Relaxed structures: TiTaMo2Si8

One point defect at a time was put into TiTaMo2Si8: Mo vacancy; H interstitial. The perfect cell has 24 atoms. Its lattice was held, and the atoms relaxed.

TiTaMo2Si8 (C222), relaxed in PBEsol (GPAW):
{"group": "C222", "cell": {"a": 8.255, "b": 8.569, "c": 4.661}, "sites": [["Mo", "4k", 0.25, 0.25, 0.2485], ["Si", "4e", 0.1575, 0, 0], ["Si", "4f", 0.1533, 0.5, 0.5], ["Si", "8l", 0.0919, 0.2526, 0.7535], ["Ta", "2d", 0, 0, 0.5], ["Ti", "2b", 0, 0.5, 0]]}

A neutral Mo vacancy in TiTaMo2Si8 (C222), 24-atom cell, relaxed in r2SCAN (VASP):
23
Lattice="4.1754 4.2697 4.6675 -4.1754 -4.2697 4.6675 4.1754 -4.2697 4.6675" pbc="T T T"
Ta 0.023 0.014 2.37
Si -0.742 -2.159 3.507
Mo 2.088 -2.135 3.491
Si 2.857 -4.269 4.678
Si -2.719 -4.204 4.736
Si 1.318 -0.001 4.678
Si 0.765 -2.147 5.812
Si 3.41 -2.123 5.812
Mo 2.088 2.135 5.835
Si 4.909 2.114 5.82
Si -1.42 -4.206 6.935
Si 5.595 -0.064 6.935
Si 1.256 -4.257 6.99
Si 2.919 -0.013 6.99
Si 0.742 -6.38 8.174
Si -0.696 -2.148 8.204
Mo 2.088 -2.135 8.175
Si 4.872 -2.122 8.204
Ti 0.007 -4.293 9.295
Ti 4.168 0.023 9.295
Si 2.719 -4.335 9.403
Si 3.442 -2.114 10.488
Ta 4.153 -4.284 11.705

A neutral Mo vacancy in TiTaMo2Si8 (C222), 24-atom cell, relaxed in PBEsol (GPAW):
23
Lattice="4.1273 4.2843 4.6615 -4.1273 -4.2843 4.6615 4.1273 -4.2843 4.6615" pbc="T T T"
Ta 0.013 0.01 2.368
Si -0.721 -2.174 3.505
Mo 2.064 -2.142 3.483
Si 2.81 -4.279 4.673
Si -2.688 -4.217 4.73
Si 1.317 -0.005 4.673
Si 0.731 -2.157 5.804
Si 3.396 -2.127 5.804
Mo 2.064 2.142 5.827
Si 4.843 2.121 5.812
Si -1.4 -4.218 6.925
Si 5.528 -0.067 6.925
Si 1.261 -4.269 6.983
Si 2.867 -0.015 6.983
Si 0.721 -6.395 8.166
Si -0.69 -2.153 8.191
Mo 2.064 -2.142 8.165
Si 4.817 -2.131 8.191
Ti 0.005 -4.3 9.284
Ti 4.122 0.016 9.284
Si 2.688 -4.352 9.391
Si 3.412 -2.121 10.473
Ta 4.114 -4.294 11.691

A neutral H interstitial in TiTaMo2Si8 (C222), 24-atom cell, relaxed in r2SCAN (VASP):
25
Lattice="4.1754 4.2697 4.6675 -4.1754 -4.2697 4.6675 4.1754 -4.2697 4.6675" pbc="T T T"
Si -0.799 -2.171 3.503
Mo 2.032 -2.161 3.534
Ti 4.119 -0.07 4.679
Si 1.253 -0.026 4.678
Mo -2.06 -2.165 5.808
Si 0.641 -2.178 5.818
Si 3.105 -2.187 5.838
H 4.64 -1.402 5.846
Mo 2.056 2.101 5.813
Si 4.891 2.083 5.814
Si -1.32 -4.312 7.002
Si 1.225 -4.301 6.989
Ta 4.134 -4.282 6.995
Si 2.861 -0.012 7.027
Si 5.44 -0.004 7.026
Si 0.786 -6.42 8.142
Si -0.797 -2.194 8.185
Mo 2.009 -2.155 8.176
Si 4.95 -2.155 8.195
Si 2.833 -4.278 9.315
Si 1.253 -0.018 9.338
Ti 4.137 -0.039 9.324
Si 7.026 -0.045 9.324
Si 3.331 -2.139 10.477
Ta 4.119 -4.279 11.668

A neutral H interstitial in TiTaMo2Si8 (C222), 24-atom cell, relaxed in PBEsol (GPAW):
25
Lattice="4.1273 4.2843 4.6615 -4.1273 -4.2843 4.6615 4.1273 -4.2843 4.6615" pbc="T T T"
Si -0.788 -2.186 3.497
Mo 2.016 -2.162 3.528
Ti 4.073 -0.064 4.665
Si 1.253 -0.029 4.668
Mo -2.058 -2.184 5.797
Si 0.63 -2.193 5.807
Si 3.113 -2.205 5.815
Mo 2.028 2.105 5.802
Si 4.825 2.085 5.802
H 4.616 -1.297 5.921
Si -1.32 -4.327 6.987
Si 1.223 -4.323 6.978
Ta 4.085 -4.307 6.981
Si 2.806 -0.017 7.009
Si 5.405 0.008 7.029
Si 0.735 -6.447 8.144
Si -0.783 -2.208 8.172
Mo 2.001 -2.17 8.161
Si 4.859 -2.165 8.181
Si 2.782 -4.301 9.301
Si 6.92 -0.056 9.308
Si 1.254 -0.029 9.318
Ti 4.086 -0.039 9.307
Si 3.322 -2.149 10.459
Ta 4.069 -4.304 11.649
